Crystal record: Hf3Co2Ru2Si5 (Pmm2)

This crystal was derived from Hf3Co2Ni2Si5 (Pmm2; itself made from CoSi2 by substitution) by replacing Ni by Ru.

How was it computed?
We optimised the atoms and lattice with plane-wave r2SCAN in VASP, keeping the symmetry. For comparison we relaxed it with PBEsol (VASP), the machine-learned potential MACE-MPA-0 and BEEF-vdW (VASP).

Computing times, on virtual CPUs of a shared Intel Xeon server
Method | k-points | One run
r2SCAN (VASP) | 9×4×6 | 3.9 min on 8 CPUs
PBEsol (VASP) | 9×4×6 | 2.3 min on 4 CPUs
BEEF-vdW (VASP) | 9×4×6 | 3 min on 6 CPUs
MACE-MPA-0 | n/a | under 1 s on 1 CPU
One run is the wall time to compute the 12-atom cell from scratch, at fixed geometry with those k-points, plus any analysis of its bands, orbitals and charges, which differs between methods.

A machine-learned potential finds that this structure, once disturbed, distorts and gains at least 15 meV per atom. The properties listed below are for a state with no moment on Co. BEEF-vdW is a GGA with nonlocal correlation for dispersion forces, fitted with surface chemistry in mind. The density of states is a broadened average over interpolated bands, and can be 20% or more from the value at the Fermi level itself.

Where are the atoms?
The crystal is orthorhombic (Pmm2). Its primitive cell in extended XYZ format, in Å:
12
Lattice="4.059 0 0 0 7.9201 0 0 0 5.9648" pbc="T T T"
Si 0 5.949 1.376
Si 0 1.972 1.376
Si 2.03 3.96 4.781
Si 2.03 0 4.584
Si 2.03 3.96 1.165
Co 0 0 0.035
Co 0 3.96 0.151
Ru 2.03 5.54 2.916
Ru 2.03 2.381 2.916
Hf 0 1.97 4.491
Hf 0 5.95 4.491
Hf 2.03 0 1.539

What does the calculation predict?
Property | r2SCAN | PBEsol | MACE-MPA-0 | BEEF-vdW
Formation energy (eV/atom) | −0.571 | −0.606 | −0.567 | −0.505
Volume per atom (Å³) | 15.98 | 15.78 | 16.20 | 16.31
Density of states within 0.4 eV of E_F (states/eV per atom) | 0.44 | 0.50 | n/a | 0.50

It has no band gap in r2SCAN.

What is known of its stability?
At 0 K, MACE-MPA-0 finds it unstable against strain.